Relaxed structures: GaAlN2

In GaAlN2, every Al atom was replaced by Sc, Y or In. Each began in the structure of GaAlN2, and the atoms and the lattice relaxed within its symmetry.

GaScN2 (P4/mmm), held on the lattice of GaAlN2, relaxed in PBE (Quantum ESPRESSO):
{"group": "P4/mmm", "cell": {"a": 2.954, "c": 4.181}, "sites": [["Ga", "1c", 0.5, 0.5, 0], ["N", "1a", 0, 0, 0], ["N", "1d", 0.5, 0.5, 0.5], ["Sc", "1b", 0, 0, 0.5]]}
